Relaxed structures from a DFT study of Ga on Y's site in Y3Al5O12 (Ia-3d)

They can include metastable forms and reference structures, such as a clean host or a free molecule. Learned potentials proposed many of the starting structures, and made any amorphous part.

A periodic cell (Al20GaO48Y11), relaxed in r2SCAN:
80
Lattice="6.0052 6.0052 -6.0052 6.0052 6.0052 6.0052 6.0052 -6.0052 -6.0052" pbc="T T T"
O 11.886 0.608 -10.139
Al 10.617 0.006 -9.034
O 13.22 2.399 -8.571
O 9.434 1.197 -8.439
Al 11.982 3.033 -7.481
O 8.431 3.334 -7.25
O 7.785 -0.371 -6.628
O 6.598 -4.198 -6.394
O 11.391 1.802 -6.365
O 12.612 4.234 -6.358
Al 9.029 4.492 -6.05
Al 9.003 -1.506 -6.021
Al 12.021 0.021 -6.001
Y 9 1.497 -6.009
Y 15.032 4.524 -5.996
Al 6.068 5.989 -5.997
O 6.583 1.772 -5.687
O 7.816 5.626 -5.593
O 10.241 -0.379 -5.449
O 13.795 6.378 -5.393
O 8.394 -2.627 -4.79
O 14.412 2.662 -4.789
O 9.609 3.38 -4.806
Y 6.03 -3.001 -4.518
Al 5.987 2.973 -4.529
Y 11.993 3.028 -4.497
O 6.373 -0.599 -4.232
O 12.382 0.617 -4.226
O 11.578 5.417 -4.21
O 8.672 1.189 -3.637
O 15.443 4.812 -3.607
O 9.168 7.176 -3.545
O 4.764 2.381 -3.392
O 7.199 3.435 -3.394
O 13.235 8.4 -3.39
Al 3.023 -3.014 -3.017
Al 8.997 -2.983 -2.994
Y 4.502 0.012 -3.007
Al 7.507 0.013 -3.02
Y 10.508 0.005 -3.01
Al 3.012 3.012 -3.005
Al 8.948 3.027 -3.031
Al 10.397 5.99 -3.008
Y 13.508 6.014 -3.009
O 4.806 -2.387 -2.65
Ga 7.496 6.357 -2.677
O 10.766 2.461 -2.64
O 13.229 3.627 -2.643
O 8.637 -1.206 -2.401
O 2.62 1.219 -2.4
O 9.147 4.872 -2.404
O 6.387 0.616 -1.796
O 5.832 5.472 -1.838
O 11.581 6.591 -1.82
Y 6.036 3.01 -1.543
Al 12.003 3.022 -1.512
Y 12.015 9.017 -1.522
O 8.414 2.626 -1.206
O 3.622 3.386 -1.231
O 9.627 8.663 -1.214
O 4.246 -0.376 -0.638
O 7.796 6.459 -0.632
O 10.256 0.376 -0.547
O 11.38 4.23 -0.385
Al 5.996 0.011 -0.003
Y 2.972 1.474 -0.007
Al 9.016 1.503 0.008
Y 8.987 4.512 -0.019
Al 11.99 6.005 -0.027
Al 9.035 7.544 0.013
O 5.383 1.786 0.368
O 6.622 4.231 0.361
O 11.412 10.223 0.364
O 10.208 6.374 0.601
O 9.641 2.633 1.212
Al 6.01 3 1.481
O 8.64 4.79 2.388
O 4.772 3.569 2.608
Al 7.506 6.002 2.999
O 6.341 5.385 4.174

A periodic cell (Al20GaO48Y11, charge +2), relaxed in r2SCAN:
80
Lattice="6.0052 6.0052 -6.0052 6.0052 6.0052 6.0052 6.0052 -6.0052 -6.0052" pbc="T T T"
O 11.777 0.618 -10.219
Al 10.606 0.001 -9.039
O 13.2 2.374 -8.579
O 9.436 1.198 -8.432
Al 11.962 3.009 -7.483
O 8.444 3.317 -7.222
O 7.79 -0.373 -6.62
O 6.684 -4.3 -6.358
O 11.42 1.757 -6.375
O 12.557 4.222 -6.356
Al 8.999 -1.495 -5.991
Y 9.016 1.451 -6.032
Al 9.103 4.354 -5.979
Y 14.954 4.526 -6.04
Al 11.973 6.002 -5.971
Al 17.878 5.996 -5.996
O 6.572 1.789 -5.691
O 10.246 -0.382 -5.424
O 13.757 6.393 -5.411
O 7.684 5.02 -5.048
O 8.394 -2.64 -4.785
O 14.468 2.656 -4.788
O 9.763 3.273 -4.78
Al 5.91 3.034 -4.657
Y 6.008 -3.022 -4.503
Y 12.074 2.972 -4.481
O 6.378 -0.592 -4.221
O 12.399 0.594 -4.202
O 11.588 5.415 -4.208
O 7.323 3.982 -3.995
O 8.601 1.278 -3.587
O 15.436 4.803 -3.595
O 9.133 7.122 -3.561
O 4.91 2.472 -3.354
O 13.227 8.396 -3.379
Al 8.984 -2.981 -2.998
Y 4.501 -0.023 -3.032
Al 7.483 0.03 -2.995
Y 10.511 0 -3
Al 3.042 3.039 -3.008
Al 9.151 3.014 -3.012
Al 10.414 5.975 -3.003
Y 13.511 6.002 -3.008
O 4.789 -2.385 -2.645
O 10.846 2.382 -2.591
O 13.27 3.601 -2.617
Ga 7.505 6.399 -2.612
O 8.62 -1.197 -2.412
O 2.685 1.242 -2.407
O 9.244 4.795 -2.385
O 5.88 5.448 -1.885
O 6.325 0.597 -1.764
O 11.583 6.585 -1.807
Y 6.009 2.984 -1.454
Al 12.078 2.972 -1.476
Y 12.002 8.984 -1.548
O 8.33 2.654 -1.3
O 9.596 8.637 -1.25
O 3.645 3.381 -1.192
O 10.176 0.415 -0.62
O 7.818 6.438 -0.632
O 4.102 -0.351 -0.537
O 11.427 4.18 -0.363
Y 2.995 1.544 -0.021
Al 8.943 1.53 -0.033
Y 9.009 4.514 -0.02
Al 6.031 6.014 0.02
Al 12.007 5.992 -0.017
Al 9.057 7.532 0.005
O 11.252 10.236 0.267
O 5.36 1.81 0.375
O 6.622 4.227 0.36
O 10.226 6.367 0.616
O 9.593 2.643 1.175
Al 6.015 3.018 1.501
O 8.635 4.787 2.408
O 4.77 3.583 2.616
Al 9.011 2.987 2.986
Al 7.532 6.017 3.029
O 6.415 5.423 4.276

A periodic cell (Al20GaO48Y11, charge +4), relaxed in r2SCAN:
80
Lattice="6.0052 6.0052 -6.0052 6.0052 6.0052 6.0052 6.0052 -6.0052 -6.0052" pbc="T T T"
O 11.779 0.618 -10.248
Al 10.63 0.001 -9.048
O 13.199 2.386 -8.576
O 9.46 1.196 -8.422
Al 11.958 3.014 -7.484
O 8.459 3.313 -7.209
O 7.784 -0.364 -6.616
O 6.684 -4.299 -6.361
O 11.418 1.74 -6.398
O 12.548 4.226 -6.35
Y 14.939 4.533 -6.056
Al 8.999 -1.495 -5.994
Y 9.02 1.448 -6.002
Al 9.157 4.348 -5.979
Al 11.968 6.015 -5.966
O 6.544 1.8 -5.693
O 10.252 -0.384 -5.43
O 13.749 6.39 -5.397
O 7.656 4.949 -5.067
O 8.391 -2.635 -4.781
O 14.475 2.673 -4.784
O 9.79 3.275 -4.767
Al 5.852 3.033 -4.657
Y 6.014 -3.009 -4.507
Y 12.092 2.952 -4.475
O 6.38 -0.593 -4.222
O 12.402 0.6 -4.203
O 11.583 5.413 -4.192
O 7.349 3.943 -4.05
O 8.601 1.279 -3.598
O 15.446 4.817 -3.597
O 9.101 7.095 -3.574
O 13.234 8.393 -3.375
O 4.889 2.473 -3.34
Al 8.978 -2.968 -3.004
Y 4.497 -0.023 -3.018
Al 7.484 0.033 -2.994
Y 10.508 -0.002 -3.008
Al 3.037 3.037 -2.995
Al 9.172 2.992 -2.999
Al 10.393 5.972 -3.005
Y 13.512 6.006 -3.001
O 4.78 -2.386 -2.641
O 10.859 2.366 -2.587
O 13.27 3.617 -2.616
Ga 7.515 6.445 -2.563
O 8.616 -1.2 -2.409
O 2.677 1.242 -2.404
O 9.241 4.774 -2.388
O 5.921 5.444 -1.919
O 6.33 0.597 -1.761
O 11.564 6.592 -1.805
Y 12.008 9.023 -1.556
Al 12.084 2.973 -1.474
Y 6.008 2.98 -1.447
O 8.331 2.651 -1.3
O 9.603 8.625 -1.263
O 3.645 3.388 -1.196
O 10.16 0.418 -0.641
O 7.826 6.443 -0.614
O 4.117 -0.34 -0.532
O 11.419 4.183 -0.371
Al 11.846 0.012 -0.02
Al 8.934 1.525 -0.034
Y 2.998 1.556 -0.031
Y 9.009 4.51 -0.016
Al 6.04 6.004 0.036
Al 12.005 5.979 -0.011
Al 9.063 7.542 0.017
O 11.23 10.247 0.27
O 5.363 1.81 0.381
O 6.628 4.229 0.363
O 10.238 6.379 0.625
O 9.588 2.631 1.181
Al 6.017 3.017 1.502
O 8.629 4.784 2.406
O 4.765 3.583 2.612
Al 9.014 2.994 2.976
Al 7.529 6.017 3.032
O 6.411 5.413 4.277

A periodic cell (Al20GaO48Y11, charge -2), relaxed in r2SCAN:
80
Lattice="6.0052 6.0052 -6.0052 6.0052 6.0052 6.0052 6.0052 -6.0052 -6.0052" pbc="T T T"
O 11.505 0.668 -10.318
Al 10.548 0.003 -9.013
O 13.252 2.584 -8.636
O 9.381 1.22 -8.423
Al 12.019 3.035 -7.506
O 8.416 3.347 -7.235
O 7.814 -0.364 -6.626
O 6.617 -4.207 -6.401
O 11.406 1.809 -6.382
O 12.62 4.231 -6.351
Al 6.013 -5.996 -6.007
Al 9.027 -1.499 -6.022
Al 6.018 -0.008 -6.01
Y 9.019 1.494 -6.012
Al 9.018 4.502 -6.039
Y 15.026 4.515 -6.009
O 6.615 1.783 -5.669
O 7.786 5.632 -5.59
O 10.22 -0.363 -5.38
O 13.821 6.376 -5.396
O 8.411 -2.607 -4.803
O 14.42 2.665 -4.785
O 9.63 3.378 -4.814
Y 6.028 -3.053 -4.489
Al 6.013 2.98 -4.515
Y 12.014 3.009 -4.496
O 6.389 -0.579 -4.219
O 12.36 0.628 -4.201
O 11.654 5.418 -4.226
O 9.538 7.318 -3.676
O 8.675 1.197 -3.631
O 15.384 4.792 -3.599
O 4.781 2.398 -3.385
O 7.246 3.432 -3.386
O 13.218 8.395 -3.377
Y 4.511 0.003 -3.01
Al 7.529 0.003 -3.009
Y 10.518 0.005 -3.009
Al 3.007 3.006 -2.995
Al 9.021 3.011 -3.003
Ga 7.508 6.003 -3.003
Al 10.486 6.008 -3.007
Y 13.515 6.008 -3.007
O 4.78 -2.392 -2.631
O 10.816 2.372 -2.64
O 13.22 3.622 -2.639
O 8.676 -1.19 -2.385
O 2.635 1.216 -2.425
O 9.535 4.7 -2.34
O 6.39 0.587 -1.797
O 11.653 6.6 -1.788
O 5.505 5.345 -1.705
Al 12.006 3.019 -1.503
Y 6.028 3.063 -1.53
Y 12.014 9.011 -1.517
O 8.412 2.615 -1.215
O 3.585 3.34 -1.212
O 9.63 8.639 -1.204
O 4.246 -0.375 -0.615
O 10.219 0.37 -0.639
O 7.785 6.387 -0.427
O 11.446 4.214 -0.335
Y 9.003 4.531 -0.06
Al 6.019 0.015 -0.005
Al 9.029 1.508 0.006
Al 6.012 6.004 -0.008
Al 9.018 7.517 0.023
Y 2.998 1.483 0.052
O 5.443 1.799 0.324
O 6.616 4.215 0.385
O 11.405 10.21 0.367
O 10.251 6.388 0.604
O 9.588 2.673 1.204
Al 5.999 2.994 1.493
O 8.639 4.796 2.414
O 4.811 3.644 2.63
Al 3.015 3.002 2.991
Al 9.011 3.006 2.986
Al 7.501 6.009 2.998
O 6.353 5.386 4.189

A periodic cell (Al20GaO48Y11, charge -1, atomic moments summing to 0.8 μB), relaxed in r2SCAN:
80
Lattice="6.0052 6.0052 -6.0052 6.0052 6.0052 6.0052 6.0052 -6.0052 -6.0052" pbc="T T T"
O 11.627 0.676 -10.259
Al 9.008 -2.99 -9.005
Al 10.565 0.014 -9.028
O 13.233 2.437 -8.597
O 9.393 1.216 -8.425
Al 11.995 3.032 -7.491
O 8.416 3.352 -7.236
O 7.795 -0.364 -6.618
O 6.608 -4.193 -6.401
O 11.393 1.807 -6.37
O 12.617 4.234 -6.363
Al 9.006 -1.503 -6.014
Al 12.005 0.012 -6.006
Y 9.007 1.506 -6.004
Al 9.014 4.506 -6.033
Y 15.027 4.523 -5.998
Al 6.03 6.014 -5.99
O 6.596 1.786 -5.671
O 7.793 5.644 -5.581
O 10.225 -0.372 -5.411
O 13.803 6.382 -5.392
O 8.393 -2.618 -4.788
O 14.406 2.659 -4.788
O 9.616 3.389 -4.8
Y 6.013 -3.023 -4.506
Al 6 2.989 -4.517
Y 11.996 3.023 -4.5
O 6.375 -0.578 -4.225
O 12.379 0.618 -4.223
O 11.62 5.422 -4.219
O 8.667 1.2 -3.632
O 15.403 4.804 -3.602
O 9.364 7.25 -3.605
O 4.767 2.399 -3.388
O 7.221 3.442 -3.379
O 13.224 8.41 -3.382
Al 9.014 -2.988 -3.005
Y 4.505 0.014 -3.003
Al 7.512 0.016 -3.013
Y 10.509 0.01 -3.009
Al 8.984 3.032 -3.008
Al 10.452 5.997 -3.003
Y 13.512 6.017 -3.007
Ga 7.501 6.283 -2.752
O 4.793 -2.388 -2.639
O 10.793 2.404 -2.64
O 13.22 3.63 -2.641
O 8.64 -1.205 -2.399
O 2.623 1.226 -2.411
O 9.401 4.76 -2.339
O 6.385 0.606 -1.792
O 5.644 5.416 -1.77
O 11.625 6.603 -1.803
Y 6.028 3.038 -1.535
Al 12 3.026 -1.51
Y 12.012 9.023 -1.512
O 8.404 2.62 -1.205
O 3.598 3.371 -1.22
O 9.625 8.658 -1.21
O 4.24 -0.37 -0.619
O 10.227 0.378 -0.607
O 7.785 6.428 -0.579
O 11.416 4.225 -0.356
Al 6.004 0.018 -0.003
Y 2.98 1.484 0.02
Al 9.017 1.508 0.01
Y 9 4.515 -0.038
Al 12.005 6.01 -0.013
Al 9.023 7.536 0.014
O 5.408 1.798 0.354
O 6.621 4.234 0.37
O 11.403 10.227 0.371
O 10.22 6.383 0.599
O 9.605 2.661 1.208
Al 6.007 3.008 1.485
O 8.639 4.799 2.411
O 4.788 3.609 2.617
Al 9.013 3.005 2.992
Al 7.5 6.01 3.004
O 6.345 5.391 4.188

A periodic cell (Al20GaO48Y11, charge +1, atomic moments summing to 0.9 μB), relaxed in r2SCAN:
80
Lattice="6.0052 6.0052 -6.0052 6.0052 6.0052 6.0052 6.0052 -6.0052 -6.0052" pbc="T T T"
O 11.888 0.607 -10.151
Al 9.019 -2.984 -9.009
Al 10.621 0.003 -9.038
O 13.221 2.4 -8.568
O 9.441 1.194 -8.439
Al 11.976 3.033 -7.482
O 8.43 3.328 -7.254
O 7.784 -0.37 -6.627
O 6.606 -4.206 -6.387
O 11.396 1.793 -6.37
O 12.603 4.236 -6.362
Al 9.055 4.464 -6.061
Al 9.004 -1.501 -6.015
Al 12.02 0.018 -5.992
Y 9.008 1.488 -6.03
Y 15.012 4.521 -5.995
Al 6.015 6.007 -5.985
O 6.583 1.77 -5.693
O 7.779 5.578 -5.618
O 10.24 -0.373 -5.441
O 13.788 6.381 -5.395
O 8.396 -2.627 -4.788
O 14.419 2.662 -4.786
O 9.621 3.373 -4.801
Al 5.956 2.961 -4.558
Y 6.022 -2.991 -4.513
Y 12.014 3.027 -4.501
O 6.374 -0.598 -4.23
O 12.378 0.617 -4.215
O 11.576 5.414 -4.213
O 8.644 1.21 -3.626
O 15.448 4.809 -3.608
O 9.155 7.162 -3.562
O 4.782 2.39 -3.379
O 7.238 3.394 -3.443
O 13.232 8.398 -3.389
Al 3.023 -3.017 -3.023
Al 8.999 -2.974 -2.998
Y 4.498 0.005 -3.013
Al 7.494 0.005 -3.008
Y 10.51 0.021 -2.997
Al 9.005 3.035 -3.014
Al 10.397 5.987 -3.014
Y 13.51 6.01 -3.012
O 4.801 -2.384 -2.647
O 10.78 2.448 -2.637
O 13.234 3.628 -2.64
Ga 7.506 6.402 -2.628
O 8.64 -1.196 -2.401
O 2.629 1.227 -2.395
O 9.139 4.866 -2.411
O 5.858 5.457 -1.86
O 6.376 0.622 -1.791
O 11.575 6.589 -1.823
Y 6.027 2.997 -1.512
Al 12.015 3.02 -1.507
Y 12.01 9.001 -1.53
O 8.409 2.632 -1.218
O 3.631 3.39 -1.225
O 9.622 8.661 -1.222
O 4.227 -0.365 -0.631
O 10.243 0.38 -0.562
O 7.797 6.46 -0.622
O 11.381 4.226 -0.386
Al 5.993 0.012 0.004
Y 2.98 1.499 -0.019
Al 9.003 1.508 0.005
Y 8.99 4.513 -0.006
Al 11.988 6.001 -0.03
Al 9.04 7.546 0.015
O 5.377 1.791 0.371
O 6.618 4.233 0.36
O 11.399 10.229 0.361
O 10.211 6.377 0.605
O 9.636 2.631 1.209
Al 6.008 3.006 1.486
O 8.635 4.791 2.389
O 4.774 3.579 2.614
Al 7.518 6.014 2.994
O 6.365 5.395 4.195

A periodic cell (Al20GaO48Y11, charge +3, atomic moments summing to 0.9 μB), relaxed in r2SCAN:
80
Lattice="6.0052 6.0052 -6.0052 6.0052 6.0052 6.0052 6.0052 -6.0052 -6.0052" pbc="T T T"
O 11.768 0.617 -10.267
Al 10.609 0.018 -9.06
Al 9.041 -2.949 -8.998
O 13.186 2.4 -8.565
O 9.441 1.214 -8.429
Al 11.946 3.03 -7.468
O 8.462 3.336 -7.189
O 7.787 -0.356 -6.602
O 6.68 -4.29 -6.359
O 11.433 1.75 -6.38
O 12.552 4.233 -6.341
Al 8.995 -1.493 -5.988
Y 9.033 1.451 -6.026
Al 9.211 4.342 -5.976
Y 14.929 4.535 -6.045
Al 11.977 6.019 -5.954
O 6.549 1.822 -5.674
O 10.252 -0.385 -5.431
O 13.749 6.398 -5.387
O 7.672 4.908 -5.063
O 8.392 -2.642 -4.777
O 14.473 2.667 -4.78
O 9.792 3.262 -4.755
Al 5.809 3.036 -4.664
Y 5.997 -3.008 -4.503
Y 12.098 2.96 -4.476
O 6.378 -0.585 -4.22
O 12.409 0.588 -4.206
O 11.584 5.423 -4.195
O 7.351 3.948 -4.095
O 8.613 1.274 -3.586
O 15.439 4.816 -3.591
O 9.082 7.07 -3.549
O 13.231 8.415 -3.363
O 4.893 2.478 -3.325
Al 8.978 -2.962 -2.998
Y 4.501 -0.015 -3.023
Al 7.479 0.037 -2.991
Y 10.512 -0.016 -3.018
Al 9.218 2.957 -2.967
Al 10.407 5.954 -2.987
Y 13.513 6.01 -3.001
O 4.781 -2.37 -2.634
O 10.884 2.345 -2.579
O 13.274 3.624 -2.614
Ga 7.488 6.502 -2.528
O 8.612 -1.196 -2.414
O 2.678 1.252 -2.404
O 9.277 4.727 -2.385
O 5.919 5.462 -1.93
O 6.328 0.601 -1.755
O 11.576 6.589 -1.794
Y 11.987 8.995 -1.555
Al 12.094 2.983 -1.474
Y 6.011 2.965 -1.437
O 8.334 2.645 -1.29
O 9.588 8.639 -1.256
O 3.649 3.398 -1.19
O 10.14 0.426 -0.649
O 7.832 6.45 -0.623
O 4.116 -0.32 -0.529
O 11.427 4.185 -0.365
Al 11.807 0.039 -0.04
Al 8.927 1.531 -0.019
Y 2.995 1.568 -0.041
Y 9.015 4.511 -0.016
Al 6.035 6.01 0.033
Al 12.002 5.985 -0.009
Al 9.07 7.547 0.018
O 11.233 10.262 0.261
O 5.357 1.816 0.392
O 6.624 4.232 0.357
O 10.231 6.377 0.627
O 9.593 2.643 1.179
Al 6.019 3.023 1.505
O 8.635 4.79 2.414
O 4.761 3.576 2.613
Al 9.016 2.999 2.977
Al 7.535 6.019 3.036
O 6.404 5.427 4.277

A periodic cell (Al20GaO48Y11, charge -1, atomic moments summing to 0.9 μB), relaxed in r2SCAN:
80
Lattice="6.0052 6.0052 -6.0052 6.0052 6.0052 6.0052 6.0052 -6.0052 -6.0052" pbc="T T T"
O 11.666 0.632 -10.242
Al 10.57 0.004 -9.014
O 13.239 2.498 -8.629
O 9.404 1.211 -8.419
Al 12.015 3.023 -7.502
O 8.417 3.354 -7.233
O 7.804 -0.366 -6.623
O 6.62 -4.208 -6.394
O 11.409 1.799 -6.38
O 12.619 4.229 -6.358
Al 9.022 -1.499 -6.021
Y 9.026 1.499 -6.012
Al 9.021 4.498 -6.027
Y 15.03 4.514 -6.01
Al 6.032 6.005 -6.001
O 6.614 1.784 -5.663
O 7.797 5.625 -5.505
O 10.239 -0.37 -5.416
O 13.809 6.378 -5.398
O 8.409 -2.614 -4.802
O 14.422 2.658 -4.788
O 9.626 3.376 -4.802
Y 6.032 -3.024 -4.492
Al 6.01 2.991 -4.519
Y 12.009 3.008 -4.503
O 6.389 -0.589 -4.225
O 12.374 0.62 -4.21
O 11.631 5.415 -4.215
O 8.661 1.207 -3.624
O 15.409 4.801 -3.601
O 9.373 7.24 -3.64
O 4.791 2.397 -3.384
O 7.233 3.518 -3.392
O 13.231 8.399 -3.377
Al 3.017 -3.004 -3.013
Y 4.514 0.004 -3.008
Al 7.521 0.004 -3.008
Y 10.517 0.004 -3.008
Al 3.017 3.011 -3.003
Al 8.999 3.018 -3.011
Ga 7.507 6.003 -3.004
Al 10.463 6.01 -3.008
Y 13.52 6.009 -3.008
Al 8.999 9 -3.005
O 4.79 -2.389 -2.632
O 10.797 2.411 -2.635
O 13.232 3.619 -2.639
O 8.662 -1.199 -2.392
O 2.637 1.221 -2.415
O 9.37 4.78 -2.377
O 6.389 0.597 -1.791
O 5.663 5.381 -1.781
O 11.631 6.602 -1.8
Y 6.031 3.029 -1.521
Al 12.013 3.017 -1.505
Y 12.009 9.01 -1.513
O 8.409 2.622 -1.214
O 3.611 3.367 -1.222
O 9.627 8.642 -1.214
O 4.235 -0.371 -0.615
O 10.239 0.377 -0.601
O 7.797 6.392 -0.513
O 11.42 4.222 -0.364
Al 6.009 0.009 0
Y 2.994 1.49 0.022
Al 9.022 1.507 0.005
Y 8.999 4.522 -0.03
Al 6.032 6.013 -0.015
Al 12.014 6.004 -0.01
Al 9.021 7.52 0.01
O 5.416 1.79 0.354
O 6.62 4.216 0.378
O 11.409 10.22 0.364
O 10.24 6.384 0.605
O 9.616 2.646 1.211
Al 6.008 2.997 1.495
O 8.642 4.792 2.405
O 4.792 3.604 2.624
Al 7.509 6.009 2.997
O 6.368 5.393 4.2

A periodic cell (Al40GaO96Y23), relaxed in r2SCAN:
160
Lattice="0 0 -12.0104 0 12.0104 0 12.0104 0 0" pbc="T T T"
Y 2.957 1.458 -11.996
Al 9.006 1.495 -11.992
Al 3.002 4.482 -11.999
Y 9.01 4.5 -12.001
Al 6.003 5.998 -12.008
Y 2.995 7.492 -12.009
Y 9.024 10.509 -12.008
Al 0.058 11.985 -11.99
Al 5.993 12.003 -12.003
O 0.593 7.771 -11.675
O 5.376 1.77 -11.61
O 6.61 4.205 -11.629
O 11.403 10.211 -11.646
O 1.805 11.616 -11.577
O 7.781 0.362 -11.389
O 4.222 5.616 -11.402
O 10.219 6.371 -11.41
O 9.632 2.617 -10.779
O 2.388 3.359 -10.769
O 8.407 8.647 -10.798
O 3.613 9.372 -10.808
Y 0.023 2.991 -10.503
Al 6.011 2.985 -10.499
Y 5.991 9.01 -10.51
Al 11.996 8.974 -10.53
O 0.372 5.399 -10.223
O 6.369 6.613 -10.215
O 5.577 11.409 -10.201
O 11.867 0.613 -10.14
O 8.641 4.789 -9.61
O 2.669 7.191 -9.623
O 9.438 10.818 -9.611
O 3.169 1.162 -9.527
O 7.232 2.388 -9.363
O 4.777 3.559 -9.373
O 10.772 8.385 -9.389
O 1.2 9.445 -9.402
Y 7.507 0 -9.008
Al 10.611 0.014 -9.028
Al 2.991 3.016 -8.982
Al 9.024 2.998 -9.002
Al 1.507 6.011 -9.015
Y 4.506 6.01 -9.008
Al 7.508 6.005 -9.004
Y 10.511 6.018 -9.013
Al 2.949 9.03 -9.033
Al 9.022 9.015 -9.016
Al 4.403 11.988 -8.993
Ga 1.497 0.349 -8.667
O 1.206 2.38 -8.553
O 10.803 3.621 -8.639
O 4.771 8.466 -8.638
O 7.234 9.629 -8.646
O 9.431 1.203 -8.41
O 2.627 4.784 -8.398
O 8.631 7.225 -8.395
O 3.16 10.868 -8.392
O 5.584 0.598 -7.805
O 6.374 5.39 -7.793
O 0.376 6.61 -7.798
O 11.84 11.489 -7.841
Y 0.047 9.023 -7.551
Y 6.004 3.007 -7.499
Al 11.978 3.033 -7.473
Al 6.009 9.025 -7.513
O 3.623 2.653 -7.204
O 8.416 3.367 -7.218
O 2.403 8.636 -7.215
O 9.637 9.408 -7.238
O 1.798 0.454 -6.635
O 10.226 5.641 -6.612
O 4.223 6.376 -6.614
O 7.783 11.656 -6.621
O 11.392 1.804 -6.355
O 0.604 4.234 -6.36
O 6.606 7.803 -6.383
O 5.386 10.238 -6.39
Al 0.013 0.025 -5.993
Al 5.991 0.005 -6.01
Al 3.035 1.534 -5.978
Y 9.011 1.509 -6
Y 3.004 4.516 -5.987
Al 9.01 4.513 -6.004
Al 0.005 6.022 -6.007
Al 6.009 6.009 -6.005
Al 3.013 7.513 -6.005
Y 9.02 7.52 -6.018
Y 2.983 10.514 -6.021
Al 9.004 10.519 -6.023
O 11.412 7.806 -5.657
O 6.599 1.79 -5.641
O 5.406 4.222 -5.625
O 0.618 10.249 -5.648
O 4.21 0.368 -5.389
O 7.796 5.647 -5.406
O 1.798 6.381 -5.398
O 10.237 11.645 -5.446
O 2.399 2.646 -4.775
O 9.609 3.382 -4.785
O 3.618 8.651 -4.797
O 8.405 9.389 -4.803
Y 0 3.02 -4.491
Al 6.005 3.003 -4.495
Al 0.003 9.02 -4.526
Y 6.005 9.017 -4.508
O 0.379 0.61 -4.225
O 11.642 5.409 -4.223
O 5.638 6.612 -4.217
O 6.375 11.41 -4.219
O 8.641 1.216 -3.617
O 3.373 4.784 -3.599
O 9.377 7.223 -3.617
O 2.633 10.795 -3.608
O 4.788 2.395 -3.367
O 7.219 3.601 -3.361
O 1.213 8.404 -3.393
O 10.793 9.616 -3.392
Al 7.508 0.005 -3.002
Y 10.509 0.001 -3
Al 2.998 2.999 -2.986
Al 9.006 3.003 -2.998
Y 1.502 6.007 -3
Al 4.507 5.999 -3.001
Y 7.508 6.006 -3.002
Al 10.508 6.007 -3.009
Al 3.005 9.001 -3.011
Al 9.012 9.011 -3.01
Al 1.498 12.002 -2.997
Y 4.504 12.005 -2.991
O 10.791 2.393 -2.631
O 1.206 3.609 -2.626
O 7.226 8.408 -2.639
O 4.796 9.608 -2.636
O 2.628 1.209 -2.398
O 9.377 4.791 -2.397
O 3.373 7.212 -2.41
O 8.647 10.805 -2.394
O 6.384 0.614 -1.783
O 5.638 5.391 -1.786
O 11.641 6.599 -1.795
O 0.334 11.396 -1.817
Y 5.994 2.99 -1.488
Al 12.002 3.002 -1.493
Y 0.01 9.009 -1.516
Al 6.011 9.005 -1.501
O 8.41 2.624 -1.204
O 3.603 3.351 -1.203
O 9.614 8.636 -1.222
O 2.411 9.343 -1.237
O 1.791 5.614 -0.603
O 7.79 6.369 -0.6
O 4.244 11.629 -0.624
O 10.246 0.371 -0.536
O 0.6 1.793 -0.369
O 11.397 4.211 -0.357
O 5.402 7.786 -0.373
O 6.609 10.221 -0.361
Al -0.001 5.997 -0.007
Al 9.006 7.507 -0.003
Al 3.021 10.488 -0.035
